Monoclinic KNiV2O7 from first principles

The starting structure is that of KCrV2O7 (P2/c), with Cr replaced by Ni.

VASP relaxed the atoms and the lattice in PBE+U, with PBE PAW potentials (O, K_sv, V_pv, Ni_pv), a 520 eV cutoff, Gaussian smearing of 0.05 eV, U = 3.25 eV on V d, U = 6.2 eV on Ni d and 3×5×3 k-points along the computed cell's own vectors. r2SCAN was run once at that geometry, with no U, from the same starting spins. The spins are collinear and spin–orbit coupling is left out, so no moment has an orbital part. An atom's moment is the part within a sphere round it, so the atoms' moments needn't add up to the cell's. In a test, such moments on V to Ni lay typically 0.2 to 0.4 μB from measured ordered moments. In a test, a search of spin orders like the one below ended with antiparallel spins for three in four known antiferromagnets, and with parallel ones for seven in eight ferromagnets.

Computing times, on virtual CPUs of a shared Intel Xeon server
Method | k-points | Work | Runs | Total CPU time
PBE+U (VASP) | 3×5×3 | 1 cell of 22 atoms, relaxed | 17 | 9.2 h
r2SCAN (VASP) | 3×5×3 | 1 cell of 22 atoms, fixed geometry | 1 | 61 min
A total includes any relaxation, mostly from another method's geometry, and further runs for band edges, spin states, other properties or references, whose cells and meshes can differ.

The PBE+U formation energy is against the pure elements, each relaxed by the same method but with no U on V or Ni. It includes the fitted corrections of Wang et al. (2021) that the Materials Project uses: −0.687 eV for each O, −1.700 eV for each V and −2.541 eV for each Ni. In a test on known compounds, such values lay typically 0.05 eV per atom from measured enthalpies, and over 0.18 in one case of ten. It doesn't show whether the crystal is stable against other compounds.

The crystal is monoclinic, P2/c (No. 13), with a = 8.226 Å, b = 4.933 Å, c = 6.935 Å, β = 101.0°. These and the sites are of the conventional cell, and the computed one has 22 atoms.

Element | Site | Position | Spin moment in PBE+U (μB) | Spin moment in r2SCAN (μB)
O | 4g | 0.2050, 0.6657, 0.4831 | −0.11 | −0.04
O | 4g | 0.3544, 0.1177, 0.3858 | −0.04 | −0.02
O | 4g | 0.1108, 0.1511, 0.6159 | 0.00 | 0.04
O | 2e | 0, 0.2851, 1/4 | −0.09 | 0.02
K | 2f | 1/2, 0.5962, 1/4 | 0.00 | 0.00
V | 4g | 0.1683, 0.0079, 0.8789 | 0.07 | 0.04
Ni | 2c | 0, 1/2, 0 | 1.32 | 0.93

Net spin moment of the 22-atom cell: PBE+U gives 2.00 μB, r2SCAN gives 2.00 μB
Formation energy: PBE+U gives −2.035 eV/atom
Volume: PBE+U gives 12.56 Å³ per atom

In PBE+U the state given has parallel spins, and a gap at the computed k-points. Its spins started with sizes of 3 μB on V and 1 μB on Ni. The crystal was first relaxed from a start with parallel spins, and one other pattern of signs was then tried at that geometry. The first state is the one given. The other had antiparallel spins that cancel, and lay 19 meV per atom of Ni above it. An order that wasn't tried may lie lower. The same was done from high starting moments on Ni, which ended 39 meV per atom higher, with up to 2.1 μB on Ni. The relaxation kept the symmetry of the atoms and their starting spins. Any distortions of under 0.02 Å were then averaged out.